Orthorhombic La3SbAs2 from first principles

This crystal was modelled from La3PAs2 (Immm) by replacing P by Sb.

The DFT code relaxed the cell in r2SCAN, with the DFT code's soft PAW datasets, plane waves to 500 eV, Gaussian smearing of 0.1 eV. A copy was also relaxed with the hybrid HSE06, PBEsol and the machine-learned potential PET-OMAD-S.

Computing times, on virtual CPUs of a shared AMD EPYC server
Method | k-points | One run
r2SCAN | 9×9×9 | 2 min on 1 CPU
PBEsol | 9×9×9 | 70 s on 1 CPU
r2SCAN+SOC | 9×9×9 | 1.9 min on 2 CPUs
HSE06 | 7×7×7 | 38 s on 8 CPUs
PET-OMAD-S | n/a | under 1 s on 1 CPU
One run is the wall time to compute the 6-atom cell from scratch, at fixed geometry with those k-points, plus any analysis of its bands, orbitals and charges, which differs between methods.

HSE06 tends to make a metal's bands too wide and its moments too large, so a GGA is often nearer to measurement. The density of states is a broadened average over interpolated bands, and can be 20% or more from the value at the Fermi level itself.

Formation energy (eV/atom): r2SCAN gives −1.719, HSE06 gives −1.696, PBEsol gives −1.421, PET-OMAD-S gives −1.268
Volume per atom (Å³): r2SCAN gives 31.63, HSE06 gives 31.29, PBEsol gives 30.17, PET-OMAD-S gives 30.68
Bulk modulus (GPa): HSE06 gives 64, PBEsol gives 65
Density of states at E_F (states/eV per atom): r2SCAN gives 0.05, HSE06 gives 0.05, PBEsol gives 0.14
Shear modulus (GPa): HSE06 gives 40, PBEsol gives 37
Debye temperature from elasticity (K): HSE06 gives 270, PBEsol gives 259
Highest phonon at Γ (cm⁻¹): r2SCAN gives 157, HSE06 gives 160, PBEsol gives 165, PET-OMAD-S gives 145

It has no band gap in r2SCAN, and the states at the Fermi level are mainly La d, As p and Sb p. It has none in HSE06 either.

At 0 K, r2SCAN finds no imaginary vibration at the zone centre, though PET-OMAD-S finds almost no stiffness against one strain.

The crystal is orthorhombic (Immm). Its primitive cell in POSCAR format:
La3SbAs2
1.0
-4.4562 0 0
0 6.3431 0
2.2281 -3.1716 -6.7136
Sb As La
1 2 3
Direct
0 0.5 0
0.3348 0.8348 0.6695
0.6652 0.1652 0.3305
0 0 0
0.6759 0.6759 0.3518
0.3241 0.3241 0.6482